Relaxed structures: Al2Ga2SiO8

In Al2Ga2SiO8, one Ga atom in 4 was replaced by Ge or Sn. All runs used one cell of 26 atoms, in which the atoms and the lattice relaxed.

Ge substituting for Ga in Al2Ga2SiO8 (C2/m), 1 in 4, relaxed in PBE (VASP):
26
Lattice="-0.0009 -5.8407 0.0005 6.1257 -1.4592 -0.0468 0.6489 1.4596 7.5275" pbc="T T T"
Si 6.106 -7.292 -0.041
Si 6.107 -4.388 -0.039
O 5.018 -5.838 0.447
O 5.02 -2.923 0.447
O 0.69 -2.927 1.604
O 0.687 0.006 1.599
Ga 4.094 -5.84 2.078
Ga 4.095 -2.921 2.075
O 2.992 -4.38 2.248
O 2.994 -1.46 2.247
Al 1.141 -4.378 2.679
Al 1.139 -1.463 2.67
O 5.401 -5.837 3.466
O 5.411 -2.922 3.457
O 1.368 -2.922 4.006
O 1.347 0 3.977
Al 5.669 -4.377 4.77
Al 5.658 -1.463 4.769
O 3.813 -4.363 5.246
O 3.805 -1.474 5.242
Ga 2.653 -2.921 5.42
Ge 2.696 0.003 5.431
O 6.079 -5.845 5.874
O 6.092 -2.915 5.872
O 1.722 -2.922 7.044
O 1.736 -0.001 7.093

Sn substituting for Ga in Al2Ga2SiO8 (C2/m), 1 in 4, relaxed in PBE (VASP):
26
Lattice="0.0031 -5.8925 0 6.1688 -1.4765 -0.0911 0.5981 1.4729 7.5605" pbc="T T T"
Si 6.116 -4.415 -0.063
Si 6.124 -1.463 -0.077
O 5.031 -5.879 0.394
O 4.988 -2.963 0.419
O 0.663 -2.965 1.621
O 0.631 0.026 1.614
Ga 4.1 -5.889 2.043
Ga 4.086 -2.95 2.066
O 2.99 -4.426 2.244
O 2.988 -1.468 2.226
Al 1.121 -4.418 2.684
Al 1.111 -1.469 2.656
O 5.407 -5.887 3.437
O 5.458 -2.961 3.4
O 1.357 -2.957 4.021
O 1.304 0.007 3.952
Al 5.713 -4.407 4.734
Al 5.69 -1.493 4.718
O 3.899 -4.299 5.212
O 3.883 -1.613 5.175
Ga 2.64 -2.958 5.453
Sn 2.73 -0.01 5.509
O 6.169 -2.936 5.84
O 6.079 -5.908 5.852
O 1.683 -2.967 7.081
O 1.615 0.015 7.24
